Relaxed structures: Ca4Sb2S

One point defect at a time was put into Ca4Sb2S: Sb vacancy; H interstitial. The perfect cell has 28 atoms. Its lattice was held, and the atoms relaxed.

Ca4Sb2S (I-42d), relaxed in GAM (VASP):
{"group": "I-42d", "cell": {"a": 9.264, "c": 9.706}, "sites": [["Ca", "16e", 0.0681, 0.6975, 0.9428], ["S", "4a", 0, 0, 0], ["Sb", "8d", 0.1263, 0.75, 0.625]]}

Ca4Sb2S (I-42d), relaxed in optB88-vdW (CP2K):
{"group": "I-42d", "cell": {"a": 9.157, "c": 9.461}, "sites": [["Ca", "16e", 0.0699, 0.6916, 0.9452], ["S", "4a", 0, 0, 0], ["Sb", "8d", 0.1282, 0.75, 0.625]]}

A neutral Sb vacancy in Ca4Sb2S (I-42d), 28-atom cell, relaxed in r2SCAN (our DFT code):
27
Lattice="0 9.1435 0 9.1435 0 0 0 0 -9.4748" pbc="T T T"
Ca 6.482 0.6 -9.017
Ca 2.921 8.588 -8.929
Sb 5.855 6.858 -8.29
Ca 2.921 5.128 -7.652
Ca 6.482 3.972 -7.564
S 0.105 4.609 -6.971
Ca 0.556 1.809 -6.556
Ca 8.538 7.395 -6.552
Sb 6.769 1.194 -5.958
Sb 2.308 8.085 -5.916
Ca 3.83 1.864 -5.434
Ca 5.22 7.366 -5.367
S 4.515 4.578 -5.231
Ca 1.715 5.217 -4.307
Ca 7.305 3.914 -4.179
Sb 1.173 2.286 -3.553
Sb 7.89 6.858 -3.553
Ca 7.305 0.657 -2.927
Ca 1.715 8.499 -2.799
S 4.515 9.137 -1.875
Ca 3.83 2.708 -1.672
Ca 5.22 6.349 -1.739
Sb 2.308 5.63 -1.19
Sb 6.769 3.378 -1.148
Ca 8.538 6.32 -0.554
Ca 0.556 2.763 -0.55
S 0.105 9.106 -0.136

A neutral Sb vacancy in Ca4Sb2S (I-42d), 28-atom cell, relaxed in PBEsol (our DFT code):
27
Lattice="0 9.0277 0 9.0277 0 0 0 0 -9.364" pbc="T T T"
S 0.1 9.023 -9.337
Ca 6.376 0.591 -8.923
Ca 2.892 8.483 -8.819
Sb 5.73 6.771 -8.193
Ca 2.892 5.059 -7.568
Ca 6.376 3.922 -7.464
S 0.1 4.519 -7.05
Ca 0.553 1.736 -6.517
Ca 8.43 7.299 -6.518
Sb 6.679 1.158 -5.892
Sb 2.282 7.969 -5.838
Ca 3.778 1.818 -5.336
Ca 5.165 7.268 -5.268
S 4.472 4.501 -5.134
Ca 1.714 5.158 -4.254
Ca 7.206 3.865 -4.133
Sb 1.11 2.257 -3.511
Sb 7.848 6.771 -3.511
Ca 7.206 0.649 -2.89
Ca 1.714 8.384 -2.769
S 4.472 0.013 -1.889
Ca 5.165 6.274 -1.755
Ca 3.778 2.696 -1.687
Sb 2.282 5.573 -1.184
Sb 6.679 3.356 -1.131
Ca 0.553 2.777 -0.506
Ca 8.43 6.242 -0.505

A neutral Sb vacancy in Ca4Sb2S (I-42d), 28-atom cell, relaxed in GAM (VASP):
27
Lattice="0 9.2643 0 9.2643 0 0 0 0 -9.7055" pbc="T T T"
Ca 6.589 0.62 -9.202
Ca 2.924 8.81 -9.086
Sb 5.981 6.948 -8.492
Ca 2.924 5.086 -7.899
Ca 6.589 4.012 -7.782
S 0.069 4.699 -6.922
Ca 0.522 1.931 -6.686
Ca 8.661 7.454 -6.646
Sb 2.325 8.215 -6.054
Sb 6.869 1.146 -6.033
Ca 3.9 1.917 -5.796
Ca 5.247 7.369 -5.562
S 4.536 4.605 -5.5
Ca 1.796 5.255 -4.436
Ca 7.471 3.986 -4.336
Sb 1.248 2.316 -3.64
Sb 7.922 6.948 -3.64
Ca 7.471 0.646 -2.943
Ca 1.796 8.642 -2.843
S 4.536 0.027 -1.78
Ca 5.247 6.527 -1.717
Ca 3.9 2.716 -1.483
Sb 6.869 3.486 -1.246
Sb 2.325 5.681 -1.226
Ca 0.522 2.701 -0.593
Ca 8.661 6.442 -0.633
S 0.069 9.197 -0.357

A neutral Sb vacancy in Ca4Sb2S (I-42d), 28-atom cell, relaxed in r2SCAN+D3(BJ)-ATM (our DFT code):
27
Lattice="0 9.0921 0 9.0921 0 0 0 0 -9.4125" pbc="T T T"
Ca 6.415 0.599 -8.962
Ca 2.91 8.546 -8.872
Sb 5.785 6.819 -8.236
Ca 2.91 5.092 -7.6
Ca 6.415 3.947 -7.51
S 0.09 4.564 -7.033
Ca 0.561 1.762 -6.54
Ca 8.487 7.364 -6.541
Sb 6.73 1.179 -5.917
Sb 2.297 8.029 -5.876
Ca 3.801 1.84 -5.392
Ca 5.199 7.336 -5.303
S 4.502 4.547 -5.14
Ca 1.717 5.193 -4.274
Ca 7.279 3.891 -4.156
Sb 1.148 2.273 -3.53
Sb 7.884 6.819 -3.53
Ca 7.279 0.655 -2.903
Ca 1.717 8.445 -2.786
S 4.502 -0.001 -1.919
Ca 5.199 6.303 -1.756
Ca 3.801 2.706 -1.667
Sb 2.297 5.609 -1.183
Sb 6.73 3.367 -1.142
Ca 0.561 2.784 -0.519
Ca 8.487 6.274 -0.518
S 0.09 9.074 -0.027

A neutral Sb vacancy in Ca4Sb2S (I-42d), 28-atom cell, relaxed in optB88-vdW (CP2K):
27
Lattice="0 9.1568 0 9.1568 0 0 0 0 -9.4607" pbc="T T T"
Ca 6.483 0.593 -9.009
Ca 2.923 8.629 -8.905
Sb 5.846 6.868 -8.278
Ca 2.923 5.106 -7.651
Ca 6.483 3.985 -7.547
S 0.099 4.614 -7.014
Ca 0.568 1.803 -6.567
Ca 8.559 7.41 -6.561
Sb 6.779 1.196 -5.956
Sb 2.313 8.085 -5.904
Ca 3.838 1.862 -5.413
Ca 5.222 7.374 -5.337
S 4.526 4.58 -5.178
Ca 1.726 5.22 -4.292
Ca 7.309 3.929 -4.167
Sb 1.153 2.289 -3.548
Sb 7.923 6.868 -3.548
Ca 7.309 0.649 -2.929
Ca 1.726 8.515 -2.803
S 4.526 9.155 -1.918
Ca 5.222 6.361 -1.759
Ca 3.838 2.717 -1.683
Sb 2.313 5.65 -1.192
Sb 6.779 3.382 -1.14
Ca 0.568 2.776 -0.529
Ca 8.559 6.326 -0.534
S 0.099 9.121 -0.082

A neutral H interstitial in Ca4Sb2S (I-42d), 28-atom cell, relaxed in r2SCAN (our DFT code):
29
Lattice="0 9.1435 0 9.1435 0 0 0 0 -9.4748" pbc="T T T"
S 9.14 9.034 -9.381
Ca 6.346 0.593 -8.936
Ca 2.817 8.426 -8.918
Sb 3.51 2.209 -8.407
Sb 5.693 6.834 -8.232
Ca 6.386 3.919 -7.666
Ca 2.768 5.098 -7.562
S 9.083 4.642 -7.409
Ca 8.544 7.5 -6.643
Ca 0.77 2.025 -6.444
Sb 6.909 1.239 -5.895
H 2.338 3.65 -5.895
Sb 2.338 7.987 -5.895
Ca 3.905 2.025 -5.347
Ca 5.274 7.5 -5.147
S 4.736 4.642 -4.382
Ca 1.908 5.098 -4.229
Ca 7.433 3.919 -4.124
Sb 8.126 6.834 -3.559
Sb 1.165 2.209 -3.384
Ca 7.473 0.593 -2.855
Ca 1.858 8.426 -2.873
S 4.679 9.034 -2.41
Ca 4.001 2.767 -1.924
Ca 5.275 6.237 -1.855
Sb 6.909 3.331 -1.158
Sb 2.338 5.672 -1.158
Ca 8.544 6.237 -0.461
Ca 0.675 2.767 -0.392

A neutral H interstitial in Ca4Sb2S (I-42d), 28-atom cell, relaxed in PBEsol (our DFT code):
29
Lattice="0 9.0277 0 9.0277 0 0 0 0 -9.364" pbc="T T T"
S 0.006 8.932 -9.292
Ca 6.267 0.591 -8.851
Ca 2.794 8.327 -8.838
Sb 3.488 2.193 -8.304
Sb 5.61 6.75 -8.141
Ca 6.294 3.869 -7.544
Ca 2.752 5.042 -7.45
S 8.974 4.584 -7.277
Ca 8.436 7.395 -6.569
Ca 0.762 1.966 -6.384
Sb 6.822 1.187 -5.826
H 2.308 3.562 -5.826
Sb 2.308 7.923 -5.826
Ca 3.854 1.966 -5.269
Ca 5.208 7.395 -5.083
S 4.67 4.584 -4.375
Ca 1.864 5.042 -4.203
Ca 7.35 3.869 -4.108
Sb 8.034 6.75 -3.512
Sb 1.129 2.193 -3.348
Ca 7.376 0.591 -2.802
Ca 1.822 8.327 -2.815
S 4.61 8.932 -2.361
Ca 3.947 2.738 -1.916
Ca 5.209 6.162 -1.846
Sb 6.822 3.326 -1.144
Sb 2.308 5.573 -1.144
Ca 0.669 2.738 -0.372
Ca 8.435 6.162 -0.443

A neutral H interstitial in Ca4Sb2S (I-42d), 28-atom cell, relaxed in GAM (VASP):
29
Lattice="0 9.2643 0 9.2643 0 0 0 0 -9.7055" pbc="T T T"
S 9.241 9.133 -9.555
Ca 6.474 0.561 -9.128
Ca 2.776 8.561 -9.11
Sb 3.579 2.237 -8.625
Sb 5.715 6.915 -8.419
Ca 6.517 3.985 -7.898
Ca 2.753 5.15 -7.78
S 9.202 4.715 -7.677
Ca 8.676 7.57 -6.812
Ca 0.761 2.112 -6.585
Sb 7.001 1.259 -6.039
H 2.369 3.752 -6.039
Sb 2.369 8.114 -6.039
Ca 3.976 2.112 -5.493
Ca 5.326 7.57 -5.265
S 4.799 4.715 -4.401
Ca 1.984 5.15 -4.298
Ca 7.484 3.985 -4.18
Sb 8.286 6.915 -3.659
Sb 1.158 2.237 -3.453
Ca 1.961 8.561 -2.968
Ca 7.528 0.561 -2.95
S 4.76 9.133 -2.522
Ca 4.074 2.76 -1.983
Ca 5.325 6.339 -1.893
Sb 7.001 3.36 -1.186
Sb 2.369 5.736 -1.186
Ca 8.676 6.339 -0.479
Ca 0.663 2.76 -0.39

A neutral H interstitial in Ca4Sb2S (I-42d), 28-atom cell, relaxed in r2SCAN+D3(BJ)-ATM (our DFT code):
29
Lattice="0 9.0921 0 9.0921 0 0 0 0 -9.4125" pbc="T T T"
S 0.002 8.99 -9.334
Ca 6.306 0.595 -8.889
Ca 2.816 8.378 -8.875
Sb 3.497 2.2 -8.352
Sb 5.66 6.797 -8.182
Ca 6.335 3.895 -7.594
Ca 2.767 5.074 -7.497
S 9.029 4.618 -7.323
Ca 8.493 7.459 -6.6
Ca 0.769 1.992 -6.409
Sb 6.871 1.217 -5.857
H 2.325 3.61 -5.857
Sb 2.325 7.958 -5.857
Ca 3.88 1.992 -5.304
Ca 5.248 7.459 -5.113
S 4.712 4.618 -4.39
Ca 1.882 5.074 -4.217
Ca 7.406 3.895 -4.119
Sb 8.081 6.797 -3.531
Sb 1.152 2.2 -3.361
Ca 7.435 0.595 -2.824
Ca 1.833 8.378 -2.838
S 4.647 8.99 -2.38
Ca 3.975 2.759 -1.919
Ca 5.25 6.199 -1.851
Sb 6.871 3.329 -1.15
Sb 2.325 5.629 -1.15
Ca 8.491 6.199 -0.45
Ca 0.674 2.759 -0.381

A neutral H interstitial in Ca4Sb2S (I-42d), 28-atom cell, relaxed in optB88-vdW (CP2K):
29
Lattice="0 9.1568 0 9.1568 0 0 0 0 -9.4607" pbc="T T T"
S -0.001 9.049 -9.376
Ca 6.358 0.591 -8.929
Ca 2.823 8.443 -8.913
Sb 3.517 2.21 -8.406
Sb 5.703 6.848 -8.222
Ca 6.387 3.938 -7.637
Ca 2.778 5.097 -7.538
S 9.092 4.657 -7.363
Ca 8.566 7.508 -6.63
Ca 0.766 2.027 -6.425
Sb 6.919 1.238 -5.887
H 2.341 3.648 -5.887
Sb 2.341 8.003 -5.887
Ca 3.916 2.027 -5.348
Ca 5.273 7.508 -5.143
S 4.747 4.657 -4.41
Ca 1.904 5.097 -4.235
Ca 7.452 3.938 -4.136
Sb 8.136 6.848 -3.551
Sb 1.165 2.21 -3.367
Ca 1.859 8.443 -2.86
Ca 7.481 0.591 -2.844
S 4.683 9.049 -2.397
Ca 4.017 2.757 -1.934
Ca 5.275 6.249 -1.85
Sb 6.919 3.347 -1.156
Sb 2.341 5.67 -1.156
Ca 8.564 6.249 -0.463
Ca 0.665 2.757 -0.379
